Relaxed structures: Ga3V3N8

A uniaxial stress strained Ga3V3N8 along [001]. Positive strain is tensile. Indices refer to the conventional cell of the ordered crystal (Pm). The atoms and the rest of the lattice relaxed, so that the only stress is the imposed one.

Ga3V3N8 (Pm), -1.5% uniaxial strain along [001], relaxed in PBEsol (VASP):
{"group": "Pm", "cell": {"a": 7.721, "b": 3.195, "c": 7.841, "beta": 116.59}, "sites": [["Ga", "1a", 0.1681, 0, 0.4428], ["Ga", "1a", 0.2233, 0, 0.8505], ["Ga", "1b", 0.7937, 0.5, 0.1523], ["N", "1a", 0.3312, 0, 0.3123], ["N", "1a", 0.3647, 0, 0.7058], ["N", "1a", 0.7437, 0, 0.0035], ["N", "1a", 0.9498, 0, 0.6487], ["N", "1b", 0.0217, 0.5, 0.3911], ["N", "1b", 0.2672, 0.5, 0.9922], ["N", "1b", 0.6462, 0.5, 0.3007], ["N", "1b", 0.6583, 0.5, 0.6589], ["V", "1a", 0.6081, 0, 0.7527], ["V", "1b", 0.3917, 0.5, 0.242], ["V", "1b", 0.8322, 0.5, 0.5464]]}

Ga3V3N8 (Pm), +1.5% uniaxial strain along [001], relaxed in PBEsol (VASP):
{"group": "Pm", "cell": {"a": 7.69, "b": 3.175, "c": 8.08, "beta": 117.27}, "sites": [["Ga", "1a", 0.1682, 0, 0.4393], ["Ga", "1a", 0.2326, 0, 0.842], ["Ga", "1b", 0.7852, 0.5, 0.1611], ["N", "1a", 0.3136, 0, 0.2939], ["N", "1a", 0.3679, 0, 0.6962], ["N", "1a", 0.7329, 0, 0.013], ["N", "1a", 0.9552, 0, 0.6472], ["N", "1b", 0.0192, 0.5, 0.3923], ["N", "1b", 0.2778, 0.5, 0.9833], ["N", "1b", 0.6414, 0.5, 0.3114], ["N", "1b", 0.6749, 0.5, 0.6775], ["V", "1a", 0.6189, 0, 0.7659], ["V", "1b", 0.3792, 0.5, 0.2268], ["V", "1b", 0.833, 0.5, 0.5499]]}

Ga3V3N8 (Pm), +3% uniaxial strain along [001], relaxed in PBEsol (VASP):
{"group": "Pm", "cell": {"a": 7.664, "b": 3.165, "c": 8.2, "beta": 117.66}, "sites": [["Ga", "1a", 0.1686, 0, 0.4384], ["Ga", "1a", 0.2372, 0, 0.8395], ["Ga", "1b", 0.7813, 0.5, 0.1639], ["N", "1a", 0.3055, 0, 0.2865], ["N", "1a", 0.3695, 0, 0.6931], ["N", "1a", 0.7288, 0, 0.0161], ["N", "1a", 0.9575, 0, 0.6461], ["N", "1b", 0.0178, 0.5, 0.3927], ["N", "1b", 0.2817, 0.5, 0.9806], ["N", "1b", 0.6387, 0.5, 0.315], ["N", "1b", 0.6826, 0.5, 0.6854], ["V", "1a", 0.624, 0, 0.7715], ["V", "1b", 0.3734, 0.5, 0.2206], ["V", "1b", 0.8333, 0.5, 0.5506]]}

Ga3V3N8 (Pm), +3% uniaxial strain along [001], other dimensions held, relaxed in PBEsol (VASP):
{"group": "Pm", "cell": {"a": 7.756, "b": 3.185, "c": 8.2, "beta": 117.59}, "sites": [["Ga", "1a", 0.1677, 0, 0.4351], ["Ga", "1a", 0.2365, 0, 0.8384], ["Ga", "1b", 0.7812, 0.5, 0.1649], ["N", "1a", 0.3101, 0, 0.2868], ["N", "1a", 0.368, 0, 0.6914], ["N", "1a", 0.7243, 0, 0.0153], ["N", "1a", 0.9564, 0, 0.6465], ["N", "1b", 0.0195, 0.5, 0.3892], ["N", "1b", 0.2844, 0.5, 0.9809], ["N", "1b", 0.6414, 0.5, 0.3178], ["N", "1b", 0.6811, 0.5, 0.6864], ["V", "1a", 0.6202, 0, 0.7709], ["V", "1b", 0.3775, 0.5, 0.2218], ["V", "1b", 0.8317, 0.5, 0.5546]]}
